Relaxed structures: WMoS2Se2

One point defect at a time was put into WMoS2Se2: Mo vacancy; Mo-on-W antisite. The perfect cell has 24 atoms. Its lattice was held, and the atoms relaxed.

A neutral Mo-on-W antisite in WMoS2Se2 (P-6m2), 24-atom cell, relaxed in PBE+D3(BJ):
{"group": "P-6m2", "cell": {"a": 6.428, "c": 12.419}, "sites": [["Mo", "1a", 0, 0, 0], ["Mo", "1f", "2/3", "1/3", 0.5], ["Mo", "3k", 0.1667, 0.3333, 0.5], ["S", "2g", 0, 0, 0.3756], ["S", "6n", 0, 0.5, 0.3756], ["Se", "2i", "2/3", "1/3", 0.1373], ["Se", "6n", 0.1664, 0.3327, 0.1374], ["W", "3j", 0.001, 0.5005, 0]]}
